Relaxed structures: Li2La2Ti3O10

Hydrostatic pressure was applied to Li2La2Ti3O10. The atoms and the lattice relaxed at each pressure.

Li2La2Ti3O10 (I4/mmm), at 16 GPa, relaxed in PBEsol (Quantum ESPRESSO):
{"group": "I4/mmm", "cell": {"a": 3.798, "c": 23.689}, "sites": [["La", "4e", 0, 0, 0.4136], ["Li", "4d", 0, 0.5, 0.25], ["O", "4c", 0, 0.5, 0], ["O", "4e", 0, 0, 0.0789], ["O", "4e", 0, 0, 0.2411], ["O", "8g", 0, 0.5, 0.1532], ["Ti", "2a", 0, 0, 0], ["Ti", "4e", 0, 0, 0.1679]]}
